Relaxed structures: NaLiTiTeO6

In NaLiTiTeO6, every Ti atom was replaced by Ge, Sn or Hf. Each began in the structure of NaLiTiTeO6, and the atoms and the lattice relaxed within its symmetry.

NaLiTiTeO6 (R3), relaxed in BEEF-vdW (VASP):
{"group": "R3", "cell": {"a": 5.243, "c": 15.816}, "sites": [["Li", "3a", 0, 0, 0.9668], ["Na", "3a", 0, 0, 0.72], ["O", "9b", 0.0133, 0.6238, 0.7982], ["O", "9b", 0.0342, 0.3349, 0.2694], ["Te", "3a", 0, 0, 0.2069], ["Ti", "3a", 0, 0, 0.5196]]}

NaLiGeTeO6 (R3), relaxed in HSE06 (VASP):
{"group": "R3", "cell": {"a": 5.058, "c": 16.0}, "sites": [["Ge", "3a", 0, 0, 0.5278], ["Li", "3a", 0, 0, 0.9646], ["Na", "3a", 0, 0, 0.7214], ["O", "9b", 0.0018, 0.6206, 0.8004], ["O", "9b", 0.0398, 0.3404, 0.2664], ["Te", "3a", 0, 0, 0.2016]]}

NaLiGeTeO6 (R3), relaxed in PBEsol (VASP):
{"group": "R3", "cell": {"a": 5.09, "c": 15.704}, "sites": [["Ge", "3a", 0, 0, 0.5264], ["Li", "3a", 0, 0, 0.973], ["Na", "3a", 0, 0, 0.7216], ["O", "9b", 0.0015, 0.6174, 0.7966], ["O", "9b", 0.0393, 0.3434, 0.2679], ["Te", "3a", 0, 0, 0.2016]]}

NaLiGeTeO6 (R3), relaxed in r2SCAN (VASP):
{"group": "R3", "cell": {"a": 5.067, "c": 15.37}, "sites": [["Ge", "3a", 0, 0, 0.5252], ["Li", "3a", 0, 0, 0.9805], ["Na", "3a", 0, 0, 0.7208], ["O", "9b", 0.0037, 0.6175, 0.7949], ["O", "9b", 0.0376, 0.3425, 0.2678], ["Te", "3a", 0, 0, 0.2016]]}

NaLiSnTeO6 (R3), relaxed in PBEsol (VASP):
{"group": "R3", "cell": {"a": 5.316, "c": 15.222}, "sites": [["Li", "3a", 0, 0, 0.9887], ["Na", "3a", 0, 0, 0.7238], ["O", "9b", 0.0082, 0.3697, 0.9367], ["O", "9b", 0.0291, 0.6344, 0.7899], ["Sn", "3a", 0, 0, 0.5216], ["Te", "3a", 0, 0, 0.202]]}

NaLiSnTeO6 (R3), relaxed in r2SCAN (VASP):
{"group": "R3", "cell": {"a": 5.297, "c": 15.069}, "sites": [["Li", "3a", 0, 0, 0.9903], ["Na", "3a", 0, 0, 0.7229], ["O", "9b", 0.0093, 0.3708, 0.9366], ["O", "9b", 0.0299, 0.7272, 0.1233], ["Sn", "3a", 0, 0, 0.521], ["Te", "3a", 0, 0, 0.2021]]}

NaLiHfTeO6 (R3), relaxed in PBEsol (VASP):
{"group": "R3", "cell": {"a": 5.351, "c": 15.034}, "sites": [["Hf", "3a", 0, 0, 0.4832], ["Li", "3a", 0, 0, 0.0059], ["Na", "3a", 0, 0, 0.276], ["O", "9b", 0.0409, 0.3389, 0.3969], ["O", "9b", 0.065, 0.6998, 0.5439], ["Te", "3a", 0, 0, 0.7963]]}

NaLiHfTeO6 (R3), relaxed in r2SCAN (VASP):
{"group": "R3", "cell": {"a": 5.337, "c": 14.897}, "sites": [["Hf", "3a", 0, 0, 0.4841], ["Li", "3a", 0, 0, 0.0038], ["Na", "3a", 0, 0, 0.2774], ["O", "9b", 0.0423, 0.341, 0.3968], ["O", "9b", 0.0642, 0.6967, 0.544], ["Te", "3a", 0, 0, 0.7962]]}

NaLiGeTeO6 (R3), held on the lattice of NaLiTiTeO6, relaxed in HSE06 (VASP):
{"group": "R3", "cell": {"a": 5.161, "c": 15.673}, "sites": [["Ge", "3a", 0, 0, 0.473], ["Li", "3a", 0, 0, 0.0351], ["Na", "3a", 0, 0, 0.2766], ["O", "9b", 0.0063, 0.374, 0.0664], ["O", "9b", 0.0535, 0.7174, 0.534], ["Te", "3a", 0, 0, 0.798]]}

NaLiGeTeO6 (R3), held on the lattice of NaLiTiTeO6, relaxed in PBEsol (VASP):
{"group": "R3", "cell": {"a": 5.186, "c": 15.277}, "sites": [["Ge", "3a", 0, 0, 0.4749], ["Li", "3a", 0, 0, 0.0234], ["Na", "3a", 0, 0, 0.276], ["O", "9b", 0.0099, 0.3733, 0.0649], ["O", "9b", 0.0576, 0.7211, 0.539], ["Te", "3a", 0, 0, 0.7981]]}

NaLiGeTeO6 (R3), held on the lattice of NaLiTiTeO6, relaxed in r2SCAN (VASP):
{"group": "R3", "cell": {"a": 5.174, "c": 15.055}, "sites": [["Ge", "3a", 0, 0, 0.4759], ["Li", "3a", 0, 0, 0.0181], ["Na", "3a", 0, 0, 0.277], ["O", "9b", 0.0087, 0.3726, 0.0651], ["O", "9b", 0.0586, 0.7203, 0.5399], ["Te", "3a", 0, 0, 0.7981]]}
